Relaxed structures: Sn2GePb5

Biaxial strain was applied to Sn2GePb5 in the (001) plane. Positive strain is tensile. The atoms and the rest of the lattice relaxed, so that the only stress is the imposed one.

Sn2GePb5 (Cmm2), relaxed in AM05 (VASP):
{"group": "Cmm2", "cell": {"a": 9.401, "b": 9.493, "c": 6.722}, "sites": [["Ge", "2a", 0, 0, 0.994], ["Pb", "2b", 0, 0.5, 0.9944], ["Pb", "4c", 0.25, 0.25, 0.5076], ["Pb", "4e", 0, 0.239, 0.2372], ["Sn", "4d", 0.2372, 0, 0.7611]]}

Sn2GePb5 (Cmm2), relaxed in HSE03 (our DFT code):
{"group": "Cmm2", "cell": {"a": 9.444, "b": 9.5, "c": 6.732}, "sites": [["Ge", "2a", 0, 0, 0.0065], ["Pb", "2b", 0, 0.5, 0.0062], ["Pb", "4c", 0.25, 0.25, 0.4925], ["Pb", "4e", 0, 0.2385, 0.7626], ["Sn", "4d", 0.2375, 0, 0.2385]]}

Sn2GePb5 (Cmm2), +1% biaxial strain in the (001) plane, relaxed in r2SCAN (our DFT code):
{"group": "Cmm2", "cell": {"a": 9.509, "b": 9.6, "c": 6.652}, "sites": [["Ge", "2a", 0, 0, 0.9931], ["Pb", "2b", 0, 0.5, 0.9948], ["Pb", "4c", 0.25, 0.25, 0.5081], ["Pb", "4e", 0, 0.2379, 0.2365], ["Sn", "4d", 0.2373, 0, 0.7615]]}

Sn2GePb5 (Cmm2), +1% biaxial strain in the (001) plane, relaxed in PBEsol (our DFT code):
{"group": "Cmm2", "cell": {"a": 9.451, "b": 9.555, "c": 6.617}, "sites": [["Ge", "2a", 0, 0, 0.9942], ["Pb", "2b", 0, 0.5, 0.9941], ["Pb", "4c", 0.25, 0.25, 0.5083], ["Pb", "4e", 0, 0.2382, 0.2362], ["Sn", "4d", 0.237, 0, 0.7614]]}

Sn2GePb5 (Cmm2), +1% biaxial strain in the (001) plane, relaxed in AM05 (VASP):
{"group": "Cmm2", "cell": {"a": 9.495, "b": 9.588, "c": 6.639}, "sites": [["Ge", "2a", 0, 0, 0.994], ["Pb", "2b", 0, 0.5, 0.9946], ["Pb", "4c", 0.25, 0.25, 0.5075], ["Pb", "4e", 0, 0.239, 0.2371], ["Sn", "4d", 0.2373, 0, 0.7611]]}

Sn2GePb5 (Cmm2), +1% biaxial strain in the (001) plane, relaxed in HSE03 (our DFT code):
{"group": "Cmm2", "cell": {"a": 9.542, "b": 9.595, "c": 6.656}, "sites": [["Ge", "2a", 0, 0, 0.9938], ["Pb", "2b", 0, 0.5, 0.9937], ["Pb", "4c", 0.25, 0.25, 0.5075], ["Pb", "4e", 0, 0.2385, 0.2373], ["Sn", "4d", 0.2374, 0, 0.7614]]}

Sn2GePb5 (Cmm2), +1% biaxial strain in the (001) plane, relaxed in HSE06 (our DFT code):
{"group": "Cmm2", "cell": {"a": 9.52, "b": 9.571, "c": 6.639}, "sites": [["Ge", "2a", 0, 0, 0.0059], ["Pb", "2b", 0, 0.5, 0.0064], ["Pb", "4c", 0.25, 0.25, 0.4926], ["Pb", "4e", 0, 0.2387, 0.7626], ["Sn", "4d", 0.2374, 0, 0.2387]]}

Sn2GePb5 (Cmm2), +2% biaxial strain in the (001) plane, relaxed in r2SCAN (our DFT code):
{"group": "Cmm2", "cell": {"a": 9.603, "b": 9.695, "c": 6.569}, "sites": [["Ge", "2a", 0, 0, 0.0069], ["Pb", "2b", 0, 0.5, 0.0048], ["Pb", "4c", 0.25, 0.25, 0.492], ["Pb", "4e", 0, 0.2378, 0.7636], ["Sn", "4d", 0.2373, 0, 0.2385]]}

Sn2GePb5 (Cmm2), +2% biaxial strain in the (001) plane, relaxed in PBEsol (our DFT code):
{"group": "Cmm2", "cell": {"a": 9.545, "b": 9.65, "c": 6.528}, "sites": [["Ge", "2a", 0, 0, 0.994], ["Pb", "2b", 0, 0.5, 0.9946], ["Pb", "4c", 0.25, 0.25, 0.5082], ["Pb", "4e", 0, 0.238, 0.2361], ["Sn", "4d", 0.2371, 0, 0.7614]]}

Sn2GePb5 (Cmm2), +2% biaxial strain in the (001) plane, relaxed in AM05 (VASP):
{"group": "Cmm2", "cell": {"a": 9.589, "b": 9.683, "c": 6.557}, "sites": [["Ge", "2a", 0, 0, 0.0061], ["Pb", "2b", 0, 0.5, 0.005], ["Pb", "4c", 0.25, 0.25, 0.4926], ["Pb", "4e", 0, 0.2389, 0.7629], ["Sn", "4d", 0.2373, 0, 0.2389]]}

Sn2GePb5 (Cmm2), +2% biaxial strain in the (001) plane, relaxed in HSE03 (our DFT code):
{"group": "Cmm2", "cell": {"a": 9.637, "b": 9.69, "c": 6.58}, "sites": [["Ge", "2a", 0, 0, 0.0062], ["Pb", "2b", 0, 0.5, 0.0061], ["Pb", "4c", 0.25, 0.25, 0.4925], ["Pb", "4e", 0, 0.2385, 0.7627], ["Sn", "4d", 0.2374, 0, 0.2386]]}

Sn2GePb5 (Cmm2), +2% biaxial strain in the (001) plane, relaxed in HSE06 (our DFT code):
{"group": "Cmm2", "cell": {"a": 9.614, "b": 9.666, "c": 6.564}, "sites": [["Ge", "2a", 0, 0, 0.9941], ["Pb", "2b", 0, 0.5, 0.9938], ["Pb", "4c", 0.25, 0.25, 0.5073], ["Pb", "4e", 0, 0.2387, 0.2374], ["Sn", "4d", 0.2374, 0, 0.7613]]}

Sn2GePb5 (Cmm2), +3% biaxial strain in the (001) plane, relaxed in r2SCAN (our DFT code):
{"group": "Cmm2", "cell": {"a": 9.697, "b": 9.79, "c": 6.488}, "sites": [["Ge", "2a", 0, 0, 0.0069], ["Pb", "2b", 0, 0.5, 0.0046], ["Pb", "4c", 0.25, 0.25, 0.4921], ["Pb", "4e", 0, 0.2377, 0.7637], ["Sn", "4d", 0.2373, 0, 0.2385]]}

Sn2GePb5 (Cmm2), +3% biaxial strain in the (001) plane, relaxed in PBEsol (our DFT code):
{"group": "Cmm2", "cell": {"a": 9.639, "b": 9.744, "c": 6.442}, "sites": [["Ge", "2a", 0, 0, 0.0062], ["Pb", "2b", 0, 0.5, 0.0049], ["Pb", "4c", 0.25, 0.25, 0.4919], ["Pb", "4e", 0, 0.2378, 0.764], ["Sn", "4d", 0.2372, 0, 0.2385]]}

Sn2GePb5 (Cmm2), +3% biaxial strain in the (001) plane, relaxed in AM05 (VASP):
{"group": "Cmm2", "cell": {"a": 9.683, "b": 9.777, "c": 6.475}, "sites": [["Ge", "2a", 0, 0, 0.9939], ["Pb", "2b", 0, 0.5, 0.9952], ["Pb", "4c", 0.25, 0.25, 0.5073], ["Pb", "4e", 0, 0.2388, 0.237], ["Sn", "4d", 0.2373, 0, 0.7611]]}

Sn2GePb5 (Cmm2), +3% biaxial strain in the (001) plane, relaxed in HSE03 (our DFT code):
{"group": "Cmm2", "cell": {"a": 9.731, "b": 9.785, "c": 6.499}, "sites": [["Ge", "2a", 0, 0, 0.9936], ["Pb", "2b", 0, 0.5, 0.9943], ["Pb", "4c", 0.25, 0.25, 0.5073], ["Pb", "4e", 0, 0.2383, 0.2373], ["Sn", "4d", 0.2374, 0, 0.7615]]}

Sn2GePb5 (Cmm2), +3% biaxial strain in the (001) plane, relaxed in HSE06 (our DFT code):
{"group": "Cmm2", "cell": {"a": 9.708, "b": 9.761, "c": 6.485}, "sites": [["Ge", "2a", 0, 0, 0.0063], ["Pb", "2b", 0, 0.5, 0.0058], ["Pb", "4c", 0.25, 0.25, 0.4928], ["Pb", "4e", 0, 0.2385, 0.7626], ["Sn", "4d", 0.2375, 0, 0.2386]]}

Sn2GePb5 (Cmm2), +3% biaxial strain in the (001) plane, other dimensions held, relaxed in r2SCAN (our DFT code):
{"group": "Cmm2", "cell": {"a": 9.697, "b": 9.79, "c": 6.735}, "sites": [["Ge", "2a", 0, 0, 0.0072], ["Pb", "2b", 0, 0.5, 0.005], ["Pb", "4c", 0.25, 0.25, 0.4919], ["Pb", "4e", 0, 0.2378, 0.7635], ["Sn", "4d", 0.2372, 0, 0.2385]]}

Sn2GePb5 (Cmm2), +3% biaxial strain in the (001) plane, other dimensions held, relaxed in PBEsol (our DFT code):
{"group": "Cmm2", "cell": {"a": 9.639, "b": 9.744, "c": 6.706}, "sites": [["Ge", "2a", 0, 0, 0.0063], ["Pb", "2b", 0, 0.5, 0.0055], ["Pb", "4c", 0.25, 0.25, 0.4917], ["Pb", "4e", 0, 0.238, 0.7638], ["Sn", "4d", 0.237, 0, 0.2386]]}

Sn2GePb5 (Cmm2), +3% biaxial strain in the (001) plane, other dimensions held, relaxed in AM05 (VASP):
{"group": "Cmm2", "cell": {"a": 9.683, "b": 9.777, "c": 6.721}, "sites": [["Ge", "2a", 0, 0, 0.9935], ["Pb", "2b", 0, 0.5, 0.9949], ["Pb", "4c", 0.25, 0.25, 0.5076], ["Pb", "4e", 0, 0.2388, 0.2371], ["Sn", "4d", 0.2373, 0, 0.7611]]}

Sn2GePb5 (Cmm2), +3% biaxial strain in the (001) plane, other dimensions held, relaxed in HSE03 (our DFT code):
{"group": "Cmm2", "cell": {"a": 9.731, "b": 9.785, "c": 6.729}, "sites": [["Ge", "2a", 0, 0, 0.9934], ["Pb", "2b", 0, 0.5, 0.994], ["Pb", "4c", 0.25, 0.25, 0.5076], ["Pb", "4e", 0, 0.2384, 0.2373], ["Sn", "4d", 0.2374, 0, 0.7614]]}

Sn2GePb5 (Cmm2), +3% biaxial strain in the (001) plane, other dimensions held, relaxed in HSE06 (our DFT code):
{"group": "Cmm2", "cell": {"a": 9.708, "b": 9.761, "c": 6.711}, "sites": [["Ge", "2a", 0, 0, 0.0064], ["Pb", "2b", 0, 0.5, 0.0061], ["Pb", "4c", 0.25, 0.25, 0.4925], ["Pb", "4e", 0, 0.2386, 0.7626], ["Sn", "4d", 0.2375, 0, 0.2387]]}
